Relaxed structures: CdZn3Se2Te2

In CdZn3Se2Te2, one Se atom in 8 (next to 1 Cd and 3 Zn) was replaced by P or Cl. All runs used one cell of 32 atoms, in which the atoms and the lattice relaxed.

P substituting for Se (next to 1 Cd and 3 Zn) in CdZn3Se2Te2 (Pm), 1 in 8, relaxed in r2SCAN (VASP):
32
Lattice="-6.0177 8.3498 -0.0136 -6.0177 -8.3498 -0.0136 -5.9981 0 8.469" pbc="T T T"
Te -7.545 -6.262 0.123
Te -7.564 -2.085 0.149
Te -7.564 6.26 0.149
Zn -9.147 -4.183 0.163
Zn -9.149 0.008 0.187
Zn -3.129 0.009 0.177
Te -7.553 2.087 0.192
Zn -9.149 4.167 0.187
Se -10.562 -4.179 2.179
Zn -11.941 -2.091 2.208
Zn -5.924 -2.084 2.222
Se -10.572 -0.006 2.19
Se -4.544 0.004 2.193
Zn -11.92 2.087 2.182
Se -10.572 4.181 2.19
Zn -5.954 2.087 2.359
Se -7.568 -6.262 4.025
Zn -8.923 -4.163 4.043
Se -7.59 -2.066 4.03
Zn -8.841 0.142 4.015
P -7.586 2.087 3.996
Zn -8.841 4.033 4.015
Se -7.59 6.24 4.03
Zn -2.905 -0.012 4.057
Cd -6.23 2.087 6.087
Cd -12.157 -2.102 6.207
Cd -6.139 -2.073 6.221
Cd -12.155 2.087 6.237
Te -10.317 -4.21 6.304
Te -16.334 0.035 6.29
Te -10.307 -0.008 6.279
Te -10.307 4.183 6.279

P substituting for Se (next to 1 Cd and 3 Zn) in CdZn3Se2Te2 (Pm), 1 in 8, relaxed in PBEsol (VASP):
32
Lattice="-5.9846 8.2891 -0.0112 -5.9846 -8.2891 -0.0112 -5.9684 0 8.3995" pbc="T T T"
Te -7.501 -6.217 0.118
Te -7.523 -2.07 0.149
Te -7.523 6.214 0.149
Zn -9.097 0.011 0.188
Zn -3.111 0.01 0.173
Te -7.505 2.072 0.191
Zn -9.097 4.133 0.188
Zn -3.111 4.134 0.173
Se -10.504 -4.151 2.165
Zn -11.872 -2.081 2.193
Zn -5.888 -2.064 2.204
Se -10.516 -0.008 2.178
Se -4.519 0.007 2.176
Zn -11.855 2.072 2.169
Se -10.516 4.153 2.178
Zn -5.916 2.072 2.337
Se -7.532 -6.217 3.995
Zn -8.874 -4.129 4.019
Se -7.551 -2.046 4.001
Zn -2.889 -0.016 4.03
Zn -8.799 0.136 3.989
P -7.549 2.072 3.961
Zn -8.799 4.009 3.989
Se -7.551 6.19 4.001
Cd -6.2 2.072 6.034
Cd -12.089 -2.089 6.163
Cd -6.105 -2.055 6.174
Te -16.252 0.04 6.244
Te -10.256 -0.01 6.226
Cd -12.087 2.072 6.187
Te -10.256 4.155 6.226
Te -10.267 -4.185 6.255

Cl substituting for Se (next to 1 Cd and 3 Zn) in CdZn3Se2Te2 (Pm), 1 in 8, relaxed in r2SCAN (VASP):
32
Lattice="-5.9743 8.5243 -0.0309 -5.9743 -8.5243 -0.0309 -5.9305 0 8.5678" pbc="T T T"
Te -7.515 -2.124 0.133
Zn -9.069 -0.004 0.121
Zn -9.069 4.266 0.121
Te -7.515 6.386 0.133
Te -7.501 -6.393 0.151
Zn -9.043 -4.26 0.168
Zn -3.068 -0.002 0.198
Te -7.524 2.131 0.155
Zn -5.813 2.131 2.142
Se -10.488 -4.265 2.19
Se -4.511 -4.254 2.193
Zn -11.843 -2.143 2.15
Zn -5.868 -2.119 2.181
Se -10.486 -0.009 2.162
Se -4.513 0.002 2.221
Zn -11.837 2.131 2.205
Cl -7.437 2.131 4.036
Se -7.503 -6.393 4.073
Zn -8.854 -4.303 4.067
Se -7.469 -2.205 4.066
Zn -9.012 -0.317 4.079
Zn -2.88 0.04 4.098
Zn -9.012 4.579 4.079
Se -7.469 6.468 4.066
Te -10.232 -4.25 6.337
Cd -6.054 -2.16 6.316
Cd -12.028 -2.102 6.285
Te -16.206 -0.012 6.306
Cd -12.062 2.131 6.272
Cd -6.035 2.131 6.339
Te -10.2 0.031 6.375
Te -10.2 4.231 6.375

Cl substituting for Se (next to 1 Cd and 3 Zn) in CdZn3Se2Te2 (Pm), 1 in 8, relaxed in PBEsol (VASP):
32
Lattice="-5.9383 8.4509 -0.0285 -5.9383 -8.4509 -0.0285 -5.8979 0 8.5005" pbc="T T T"
Te -7.462 -6.338 0.144
Zn -3.079 -4.22 0.15
Te -7.468 -2.108 0.13
Zn -9.017 -0.005 0.121
Te -7.481 2.113 0.149
Te -7.468 6.333 0.13
Zn -8.996 -4.222 0.167
Zn -3.058 -0.003 0.195
Zn -11.768 -2.114 2.14
Se -10.421 0 2.149
Zn -5.777 2.113 2.122
Se -10.421 4.225 2.149
Se -10.426 -4.222 2.179
Zn -5.83 -2.112 2.168
Se -4.488 -0.003 2.207
Zn -11.771 2.113 2.185
Se -7.464 -6.338 4.042
Zn -8.795 -4.247 4.039
Se -7.427 -2.165 4.038
Cl -7.431 2.113 4.016
Se -7.427 6.39 4.038
Zn -8.926 -0.24 4.056
Zn -2.857 0.021 4.068
Zn -8.926 4.465 4.056
Cd -11.958 -2.084 6.235
Cd -11.996 2.113 6.223
Te -10.173 -4.209 6.288
Cd -6.02 -2.142 6.263
Te -16.112 -0.016 6.26
Te -10.151 0.033 6.332
Cd -5.994 2.113 6.296
Te -10.151 4.193 6.332
